Tetragonal BaRhPb3 from first principles

This crystal was built from SrPdSn3 (I4mm) by replacing Sn by Pb, then replacing Sr by Ba, then replacing Pd by Rh.

Method
r2SCAN: meta-GGA DFT, gave the structure
HSE06: hybrid DFT, relaxed for itself
PBEsol: plane-wave DFT, relaxed for itself
PET-OMat-S: machine-learned potential, relaxed for itself

Computing times, on virtual CPUs of a shared AMD EPYC server
Method | k-points | One run
r2SCAN | 8×8×8 | 74 s on 1 CPU
PBEsol | 8×8×8 | 46 s on 1 CPU
r2SCAN (second run) | 8×8×8 | 1.7 min on 1 CPU
HSE06 | 7×7×7 | 45 s on 6 CPUs
PET-OMat-S | n/a | under 1 s on 1 CPU
PBEsol+DMFT (w2dynamics) | 8×8×8 | not given
One run is the wall time to compute the 5-atom cell from scratch, at fixed geometry with those k-points, plus any analysis of its bands, orbitals and charges, which differs between methods. DMFT's k-points and times are for primitive cells, which can have fewer atoms, and one run covers its bands and all the iterations of its loop.

HSE06 tends to make a metal's bands too wide and its moments too large, so a GGA is often nearer to measurement. The density of states is a broadened average over interpolated bands, and can be 20% or more from the value at the Fermi level itself.

Properties
Formation energy (eV/atom): r2SCAN gives −0.496, HSE06 gives −0.497, PBEsol gives −0.392, PET-OMat-S gives −0.361
Volume per atom (Å³): r2SCAN gives 29.26, HSE06 gives 28.94, PBEsol gives 28.39, PET-OMat-S gives 30.18
Bulk modulus (GPa): r2SCAN gives 56, HSE06 gives 57, PBEsol gives 59, PET-OMat-S gives 50
Density of states at E_F (states/eV per atom): r2SCAN gives 0.46, HSE06 gives 0.38, PBEsol gives 0.47
Shear modulus (GPa): r2SCAN gives 22, HSE06 gives 24, PBEsol gives 22, PET-OMat-S gives 19
Debye temperature from elasticity (K): r2SCAN gives 163, HSE06 gives 168, PBEsol gives 163, PET-OMat-S gives 150
Highest phonon at Γ (cm⁻¹): HSE06 gives 169, PBEsol gives 177, PET-OMat-S gives 155

It has no band gap in r2SCAN, and the states at the Fermi level are mainly Pb p and Rh d. It has none in HSE06 either. Dynamical mean-field theory (PBEsol+DMFT in w2dynamics; U = 4.5 eV and J = 0.67 eV on Rh d) describes the paramagnet at 600 K. Such results depend on U and J. The paramagnet is a Fermi liquid. It has a mass enhancement of 1.0 and no large unscreened d moment.

Stability
At 0 K, PBEsol finds no imaginary vibration at the zone centre.

Structure
The crystal is tetragonal (I4mm). Its primitive cell in extended XYZ format, in Å:
5
Lattice="0 -5.0712 0 -5.0712 0 0 2.5356 -2.5356 -5.688" pbc="T T T"
Ba -2.536 -2.536 -5.592
Rh -2.536 -2.536 -1.708
Pb 0 -5.071 -4.766
Pb -2.536 -5.071 -2.732
Pb 0 -2.536 -2.732